Computed properties of Cs2KRbAu4Se4 (Imm2)

This crystal was built from CsRbAu2Se2 (Amm2) by replacing 50% of the Rb by K in an ordered pattern.

How was it computed?
Our DFT code relaxed the cell in HSE06, with our DFT code's soft PAW datasets, plane waves to 420 eV, Gaussian smearing of 0.02 eV. That geometry also served for G0W0@r2SCAN (VASP). A copy was also relaxed with r2SCAN (our DFT code).

Computing times, on virtual CPUs of a shared AMD EPYC server
Method | k-points | One run
HSE06 (our DFT code) | 4×4×4 | 82 s on 6 CPUs
r2SCAN (our DFT code) | 4×4×4 | 1.9 min on 1 CPU
r2SCAN+D3(BJ) (VASP) | 4×4×4 | not given
mBEEF (VASP) | 4×4×4 | not given
DSH (VASP) | 2×2×2 | not given
G0W0@r2SCAN (VASP) | 2×2×2 | not given
evGW0@r2SCAN (VASP) | 2×2×2 | not given
One run is the wall time to compute the 12-atom cell from scratch, at fixed geometry with those k-points, plus any analysis of its bands, orbitals and charges, which differs between methods. One run of DSH (VASP) leaves out the run for its permittivity.

The G0W0@r2SCAN k-mesh misses a band edge, which was reached by a step of 0.08 eV along the r2SCAN bands.

Where are the atoms?
The crystal is orthorhombic (Imm2). Its primitive cell in fractional coordinates:
a, b, c = 7.064, 8.743, 9 Å; α, β, γ = 60.94°, 66.89°, 90°
Se 0.0012 0.4304 0.9976
Se 0.4988 0.928 0.0024
Se 0.25 0.0662 0.5
Se 0.75 0.5628 0.5
K 0.25 0.5396 0.5
Rb 0.75 0.0205 0.5
Cs 0.0023 0.0013 0.9954
Cs 0.4977 0.4967 0.0046
Au 0.1251 0.7488 0.7497
Au 0.6238 0.2465 0.7524
Au 0.3749 0.9986 0.2503
Au 0.8762 0.4989 0.2476

What is known of its stability?
At 0 K, HSE06 finds no imaginary vibration at the zone centre, though PBEsol in our DFT code finds a vibration that is very soft or unstable.

What does the calculation predict?
Property | HSE06 | G0W0@r2SCAN | r2SCAN
Band gap (eV) | 2.54 | 3.16 | 2.06
Formation energy (eV/atom) | −0.834 | n/a | −0.865
Volume per atom (Å³) | 36.18 | n/a | 34.52
Harmonic-mean electron mass (m_e) | n/a | n/a | 0.416

In HSE06 the gap is indirect. The self-consistent evGW0@r2SCAN in the program VASP gives a band gap of 3.28 eV. mBEEF in the program VASP disagrees on the harmonic-mean electron mass, giving 0.620 m_e.